Relaxed structures: SnSiO4

One point defect at a time was put into strained SnSiO4: O vacancy (next to 1 Si and 2 Sn); Si vacancy; Sn vacancy. The perfect cell has 24 atoms. Its lattice was held, and the atoms relaxed.

A neutral O vacancy (next to 1 Si and 2 Sn) in SnSiO4 (Cmmm), under +1.5% of biaxial strain in the (001) plane ({001} on the underlying tetragonal axes), 24-atom cell, relaxed in PBEsol (VASP):
{"group": "Imm2", "cell": {"a": 6.533, "b": 11.714, "c": 6.37}, "sites": [["O", "2a", 0, 0, 0.7783], ["O", "2b", 0, 0.5, 0.2136], ["O", "2b", 0, 0.5, 0.7774], ["O", "4d", 0, 0.241, 0.7844], ["O", "4d", 0, 0.2527, 0.2194], ["O", "8e", 0.1738, 0.12, 0.4829], ["O", "8e", 0.1746, 0.3742, 0.5026], ["Si", "2a", 0, 0, 0.5224], ["Si", "2b", 0, 0.5, 0.4957], ["Si", "4d", 0, 0.2509, 0.5026], ["Sn", "4d", 0, 0.1143, 0.0281], ["Sn", "4d", 0, 0.3728, 0.9912]]}

A neutral Si vacancy in SnSiO4 (Cmmm), under +1.5% of biaxial strain in the (001) plane ({001} on the underlying tetragonal axes), 24-atom cell, spin-polarized, relaxed in PBEsol (VASP):
{"group": "Immm", "cell": {"a": 6.37, "b": 6.533, "c": 11.714}, "sites": [["O", "4e", 0.2201, 0, 0], ["O", "4f", 0.2138, 0, 0.5], ["O", "8l", 0, 0.3121, 0.3445], ["O", "8l", 0, 0.3261, 0.1192], ["O", "8m", 0.2192, 0, 0.2502], ["Si", "2d", 0, 0.5, 0], ["Si", "4j", 0, 0.5, 0.2403], ["Sn", "4i", 0, 0, 0.1221], ["Sn", "4i", 0, 0, 0.3748]]}

A neutral Sn vacancy in SnSiO4 (Cmmm), under +1.5% of biaxial strain in the (001) plane ({001} on the underlying tetragonal axes), 24-atom cell, spin-polarized, relaxed in PBEsol (VASP):
{"group": "Immm", "cell": {"a": 6.37, "b": 6.533, "c": 11.714}, "sites": [["O", "4g", 0, 0.1209, 0], ["O", "4h", 0, 0.1791, 0.5], ["O", "8l", 0, 0.18, 0.2506], ["O", "8m", 0.2157, 0.5, 0.368], ["O", "8m", 0.2329, 0.5, 0.1182], ["Si", "4i", 0, 0, 0.1433], ["Si", "4i", 0, 0, 0.3796], ["Sn", "2b", 0, 0.5, 0.5], ["Sn", "4j", 0, 0.5, 0.2312]]}
